Zn4SSe2Te (R3m)

This crystal was derived from Pb4SSe2Te (R3m; itself made from PbSe by substitution) by replacing Pb by Zn.

The geometry is from r2SCAN (our DFT code, 500 eV cutoff) under symmetry constraints. Values from PBEsol (our DFT code) and the machine-learned potential SevenNet-l3i5 follow a separate relaxation.

Computing times, on virtual CPUs of a shared AMD EPYC server
Method | k-points | One run
r2SCAN (our DFT code) | 11×11×11 | 2.3 min on 2 CPUs
r2SCAN (VASP) | 11×11×11 | not given
PBEsol (our DFT code) | 11×11×11 | 2.7 min on 1 CPU
TM (VASP) | 11×11×11 | not given
r2SCAN+SOC (our DFT code) | 11×11×11 | 4.4 min on 8 CPUs
HISS+SOC (our DFT code) | 6×6×6 | 2.6 min on 16 CPUs
HSE06 (our DFT code) | 10×10×10 | 87 s on 16 CPUs
SevenNet-l3i5 | n/a | under 1 s on 1 CPU
One run is the wall time to compute the 8-atom cell from scratch, at fixed geometry with those k-points, plus any analysis of its bands, orbitals and charges, which differs between methods.

A machine-learned potential finds that this structure, once disturbed, distorts and gains at least 152 meV per atom. The formation energy's elemental references include the S8 molecule. The density of states is a broadened average over interpolated bands, and can be 20% or more from the value at the Fermi level itself. A review of the runs doubts the volume per atom and formation energy from SevenNet-l3i5, as this method may have relaxed the cell to another structure than the given one.

The crystal is trigonal (R3m). Its primitive cell in fractional coordinates:
a, b, c = 3.762, 3.762, 12.757 Å; α, β, γ = 90°, 98.48°, 120°
S 0.755 0.3775 0.1324
Se 0.7439 0.872 0.6159
Se 0.2465 0.1233 0.3698
Te 0.2525 0.6262 0.8787
Zn 0.0187 0.0094 0.0281
Zn 0.4884 0.2442 0.7326
Zn 0.9942 0.4971 0.4912
Zn 0.5008 0.7504 0.2512

At 0 K, SevenNet-l3i5 finds it unstable, with imaginary vibration at the zone centre (down to 44i cm⁻¹).

Method | Formation energy (eV/atom) | Volume per atom (Å³) | Density of states at E_F (states/eV per atom)
r2SCAN | −0.466 | 19.26 | 0.16
PBEsol | −0.371 | 18.72 | 0.19
SevenNet-l3i5 | −0.381 | 22.47 | n/a

It has no band gap in r2SCAN, and the states at the Fermi level are mainly Te p and Zn s. It has none in HSE06 either.